Relaxed structures: RuAl2

Biaxial strain was applied to RuAl2 in the (001) plane. Positive strain is tensile. The atoms and the rest of the lattice relaxed, so that the only stress is the imposed one.

RuAl2 (I4/mmm), relaxed in optB88-vdW (SIESTA):
{"group": "I4/mmm", "cell": {"a": 3.173, "c": 8.506}, "sites": [["Al", "4e", 0, 0, 0.3403], ["Ru", "2a", 0, 0, 0]]}

RuAl2 (I4/mmm), -1% biaxial strain in the (001) plane, relaxed in PBEsol (GPAW):
{"group": "I4/mmm", "cell": {"a": 3.096, "c": 8.5}, "sites": [["Al", "4e", 0, 0, 0.3415], ["Ru", "2a", 0, 0, 0]]}

RuAl2 (I4/mmm), -1% biaxial strain in the (001) plane, relaxed in PBE (VASP):
{"group": "I4/mmm", "cell": {"a": 3.119, "c": 8.539}, "sites": [["Al", "4e", 0, 0, 0.3413], ["Ru", "2a", 0, 0, 0]]}

RuAl2 (I4/mmm), -1% biaxial strain in the (001) plane, relaxed in optB88-vdW (SIESTA):
{"group": "I4/mmm", "cell": {"a": 3.142, "c": 8.576}, "sites": [["Al", "4e", 0, 0, 0.3411], ["Ru", "2a", 0, 0, 0]]}

RuAl2 (I4/mmm), -0.5% biaxial strain in the (001) plane, relaxed in PBEsol (GPAW):
{"group": "I4/mmm", "cell": {"a": 3.111, "c": 8.464}, "sites": [["Al", "4e", 0, 0, 0.3411], ["Ru", "2a", 0, 0, 0]]}

RuAl2 (I4/mmm), -0.5% biaxial strain in the (001) plane, relaxed in PBE (VASP):
{"group": "I4/mmm", "cell": {"a": 3.135, "c": 8.503}, "sites": [["Al", "4e", 0, 0, 0.341], ["Ru", "2a", 0, 0, 0]]}

RuAl2 (I4/mmm), -0.5% biaxial strain in the (001) plane, relaxed in optB88-vdW (SIESTA):
{"group": "I4/mmm", "cell": {"a": 3.158, "c": 8.539}, "sites": [["Al", "4e", 0, 0, 0.3407], ["Ru", "2a", 0, 0, 0]]}

RuAl2 (I4/mmm), +0.5% biaxial strain in the (001) plane, relaxed in PBEsol (GPAW):
{"group": "I4/mmm", "cell": {"a": 3.143, "c": 8.395}, "sites": [["Al", "4e", 0, 0, 0.3404], ["Ru", "2a", 0, 0, 0]]}

RuAl2 (I4/mmm), +0.5% biaxial strain in the (001) plane, relaxed in PBE (VASP):
{"group": "I4/mmm", "cell": {"a": 3.166, "c": 8.436}, "sites": [["Al", "4e", 0, 0, 0.3402], ["Ru", "2a", 0, 0, 0]]}

RuAl2 (I4/mmm), +0.5% biaxial strain in the (001) plane, relaxed in optB88-vdW (SIESTA):
{"group": "I4/mmm", "cell": {"a": 3.189, "c": 8.474}, "sites": [["Al", "4e", 0, 0, 0.34], ["Ru", "2a", 0, 0, 0]]}

RuAl2 (I4/mmm), +1% biaxial strain in the (001) plane, relaxed in PBEsol (GPAW):
{"group": "I4/mmm", "cell": {"a": 3.158, "c": 8.363}, "sites": [["Al", "4e", 0, 0, 0.34], ["Ru", "2a", 0, 0, 0]]}

RuAl2 (I4/mmm), +1% biaxial strain in the (001) plane, relaxed in PBE (VASP):
{"group": "I4/mmm", "cell": {"a": 3.182, "c": 8.404}, "sites": [["Al", "4e", 0, 0, 0.3398], ["Ru", "2a", 0, 0, 0]]}

RuAl2 (I4/mmm), +1% biaxial strain in the (001) plane, relaxed in optB88-vdW (SIESTA):
{"group": "I4/mmm", "cell": {"a": 3.205, "c": 8.444}, "sites": [["Al", "4e", 0, 0, 0.3396], ["Ru", "2a", 0, 0, 0]]}

RuAl2 (I4/mmm), +1% biaxial strain in the (001) plane, other dimensions held, relaxed in PBEsol (GPAW):
{"group": "I4/mmm", "cell": {"a": 3.158, "c": 8.428}, "sites": [["Al", "4e", 0, 0, 0.3406], ["Ru", "2a", 0, 0, 0]]}

RuAl2 (I4/mmm), +1% biaxial strain in the (001) plane, other dimensions held, relaxed in PBE (VASP):
{"group": "I4/mmm", "cell": {"a": 3.182, "c": 8.469}, "sites": [["Al", "4e", 0, 0, 0.3404], ["Ru", "2a", 0, 0, 0]]}

RuAl2 (I4/mmm), +1% biaxial strain in the (001) plane, other dimensions held, relaxed in optB88-vdW (SIESTA):
{"group": "I4/mmm", "cell": {"a": 3.205, "c": 8.505}, "sites": [["Al", "4e", 0, 0, 0.3401], ["Ru", "2a", 0, 0, 0]]}
